Relaxed structures: Cu3Ni

Films of Cu3Ni with (111) faces were cut to different thicknesses. Each has the bulk's composition, and bare surfaces. The in-plane lattice was held at the bulk's, and all atoms relaxed.

Cu3Ni (Pm-3m), relaxed in AM05 (SIESTA):
{"group": "Pm-3m", "cell": {"a": 3.522}, "sites": [["Cu", "3c", 0, 0.5, 0.5], ["Ni", "1a", 0, 0, 0]]}

The (111) surface of Cu3Ni (Pm-3m), 4.1 Å film, relaxed in AM05 (SIESTA):
8
Lattice="4.9812 0 0 -2.4906 4.3139 0 0 0 15.0414" pbc="T T F"
Cu 0 1.43 6.481
Cu -1.252 3.599 6.481
Cu 1.252 3.599 6.481
Ni 2.491 1.438 6.625
Ni 0 2.876 8.417
Cu 1.238 0.715 8.561
Cu 3.743 0.715 8.561
Cu 2.491 2.884 8.561

The (111) surface of Cu3Ni (Pm-3m), 6.1 Å film, relaxed in AM05 (SIESTA):
12
Lattice="4.9812 0 0 -2.4906 4.3139 0 0 0 17.0828" pbc="T T F"
Cu 0 1.44 6.512
Cu -1.243 3.594 6.512
Cu 1.243 3.594 6.512
Ni 2.491 1.438 6.561
Cu 1.245 0.719 8.541
Cu 3.736 0.719 8.541
Ni 0 2.876 8.541
Cu 2.491 2.876 8.541
Ni 0 0 10.522
Cu -1.243 2.158 10.571
Cu 1.243 2.158 10.571
Cu 0 4.312 10.571

The (111) surface of Cu3Ni (Pm-3m), 8.2 Å film, relaxed in AM05 (SIESTA):
16
Lattice="4.9812 0 0 -2.4906 4.3139 0 0 0 19.1243" pbc="T T F"
Cu 0 1.439 6.517
Cu -1.245 3.595 6.517
Cu 1.245 3.595 6.517
Ni 2.491 1.438 6.583
Ni 0 2.876 8.533
Cu 1.239 0.716 8.554
Cu 3.742 0.716 8.554
Cu 2.491 2.883 8.554
Ni 0 0 10.592
Cu -1.239 2.16 10.57
Cu 1.239 2.16 10.57
Cu 0 4.307 10.57
Ni 2.491 1.438 12.541
Cu 0 1.437 12.607
Cu -1.246 3.595 12.607
Cu 1.246 3.595 12.607
